Relaxed structures: InScZnO4

Biaxial strain was applied to InScZnO4 in the (0001) plane. Positive strain is tensile. The atoms and the rest of the lattice relaxed, so that the only stress is the imposed one.

InScZnO4 (R3m), -1% biaxial strain in the (0001) plane, relaxed in LDA (VASP):
{"group": "R3m", "cell": {"a": 3.337, "c": 26.327}, "sites": [["In", "3a", 0, 0, 0.9995], ["O", "3a", 0, 0, 0.1327], ["O", "3a", 0, 0, 0.2922], ["O", "3a", 0, 0, 0.7048], ["O", "3a", 0, 0, 0.8789], ["Sc", "3a", 0, 0, 0.2132], ["Zn", "3a", 0, 0, 0.7787]]}

InScZnO4 (R3m), +1% biaxial strain in the (0001) plane, relaxed in LDA (VASP):
{"group": "R3m", "cell": {"a": 3.404, "c": 25.869}, "sites": [["In", "3a", 0, 0, 0], ["O", "3a", 0, 0, 0.1316], ["O", "3a", 0, 0, 0.293], ["O", "3a", 0, 0, 0.7042], ["O", "3a", 0, 0, 0.8784], ["Sc", "3a", 0, 0, 0.2131], ["Zn", "3a", 0, 0, 0.7795]]}

InScZnO4 (R3m), +2% biaxial strain in the (0001) plane, relaxed in LDA (VASP):
{"group": "R3m", "cell": {"a": 3.438, "c": 25.623}, "sites": [["In", "3a", 0, 0, 0.9996], ["O", "3a", 0, 0, 0.1219], ["O", "3a", 0, 0, 0.296], ["O", "3a", 0, 0, 0.7066], ["O", "3a", 0, 0, 0.8689], ["Sc", "3a", 0, 0, 0.7869], ["Zn", "3a", 0, 0, 0.22]]}

InScZnO4 (R3m), +2% biaxial strain in the (0001) plane, other dimensions held, relaxed in LDA (VASP):
{"group": "R3m", "cell": {"a": 3.438, "c": 26.104}, "sites": [["In", "3a", 0, 0, 0.0001], ["O", "3a", 0, 0, 0.1214], ["O", "3a", 0, 0, 0.2959], ["O", "3a", 0, 0, 0.707], ["O", "3a", 0, 0, 0.8681], ["Sc", "3a", 0, 0, 0.7869], ["Zn", "3a", 0, 0, 0.2207]]}
